Relaxed structures: FeSb2

In FeSb2, every Fe atom was replaced by Ru or Os. Each began in the structure of FeSb2, and the atoms and the lattice relaxed within its symmetry.

FeSb2 (Pnnm), relaxed in r2SCAN (VASP):
{"group": "Pnnm", "cell": {"a": 5.796, "b": 6.509, "c": 3.147}, "sites": [["Fe", "2a", 0, 0, 0], ["Sb", "4g", 0.1902, 0.3553, 0]]}

FeSb2 (Pnnm), relaxed in LDA (GPAW):
{"group": "Pnnm", "cell": {"a": 5.712, "b": 6.359, "c": 3.091}, "sites": [["Fe", "2a", 0, 0, 0], ["Sb", "4g", 0.1916, 0.3535, 0]]}

FeSb2 (Pnnm), relaxed in revTPSS (VASP):
{"group": "Pnnm", "cell": {"a": 5.781, "b": 6.44, "c": 3.091}, "sites": [["Fe", "2a", 0, 0, 0], ["Sb", "4g", 0.1901, 0.3529, 0]]}

FeSb2 (Pnnm), relaxed in OFR2 (VASP):
{"group": "Pnnm", "cell": {"a": 5.77, "b": 6.461, "c": 3.129}, "sites": [["Fe", "2a", 0, 0, 0], ["Sb", "4g", 0.1902, 0.3547, 0]]}

RuSb2 (Pnnm), relaxed in r2SCAN (VASP):
{"group": "Pnnm", "cell": {"a": 5.978, "b": 6.712, "c": 3.214}, "sites": [["Ru", "2a", 0, 0, 0], ["Sb", "4g", 0.1827, 0.3585, 0]]}

RuSb2 (Pnnm), relaxed in LDA (GPAW):
{"group": "Pnnm", "cell": {"a": 5.902, "b": 6.603, "c": 3.15}, "sites": [["Ru", "2a", 0, 0, 0], ["Sb", "4g", 0.1821, 0.3574, 0]]}

RuSb2 (Pnnm), relaxed in OFR2 (VASP):
{"group": "Pnnm", "cell": {"a": 5.953, "b": 6.676, "c": 3.193}, "sites": [["Ru", "2a", 0, 0, 0], ["Sb", "4g", 0.1824, 0.3582, 0]]}

OsSb2 (Pnnm), relaxed in r2SCAN (VASP):
{"group": "Pnnm", "cell": {"a": 5.967, "b": 6.721, "c": 3.243}, "sites": [["Os", "2a", 0, 0, 0], ["Sb", "4g", 0.1821, 0.3586, 0]]}

OsSb2 (Pnnm), relaxed in LDA (GPAW):
{"group": "Pnnm", "cell": {"a": 5.9, "b": 6.626, "c": 3.177}, "sites": [["Os", "2a", 0, 0, 0], ["Sb", "4g", 0.1811, 0.3576, 0]]}

OsSb2 (Pnnm), relaxed in revTPSS (VASP):
{"group": "Pnnm", "cell": {"a": 5.962, "b": 6.689, "c": 3.184}, "sites": [["Os", "2a", 0, 0, 0], ["Sb", "4g", 0.1808, 0.3571, 0]]}

OsSb2 (Pnnm), relaxed in OFR2 (VASP):
{"group": "Pnnm", "cell": {"a": 5.948, "b": 6.694, "c": 3.223}, "sites": [["Os", "2a", 0, 0, 0], ["Sb", "4g", 0.1815, 0.3583, 0]]}

RuSb2 (Pnnm), held on the lattice of FeSb2, relaxed in r2SCAN (VASP):
{"group": "Pnnm", "cell": {"a": 5.796, "b": 6.509, "c": 3.147}, "sites": [["Ru", "2a", 0, 0, 0], ["Sb", "4g", 0.181, 0.3582, 0]]}

RuSb2 (Pnnm), held on the lattice of FeSb2, relaxed in PBEsol (VASP):
{"group": "Pnnm", "cell": {"a": 5.775, "b": 6.428, "c": 3.118}, "sites": [["Ru", "2a", 0, 0, 0], ["Sb", "4g", 0.1812, 0.3576, 0]]}

RuSb2 (Pnnm), held on the lattice of FeSb2, relaxed in LDA (GPAW):
{"group": "Pnnm", "cell": {"a": 5.713, "b": 6.357, "c": 3.091}, "sites": [["Ru", "2a", 0, 0, 0], ["Sb", "4g", 0.1808, 0.3582, 0]]}

RuSb2 (Pnnm), held on the lattice of FeSb2, relaxed in OFR2 (VASP):
{"group": "Pnnm", "cell": {"a": 5.769, "b": 6.462, "c": 3.128}, "sites": [["Ru", "2a", 0, 0, 0], ["Sb", "4g", 0.1807, 0.3581, 0]]}
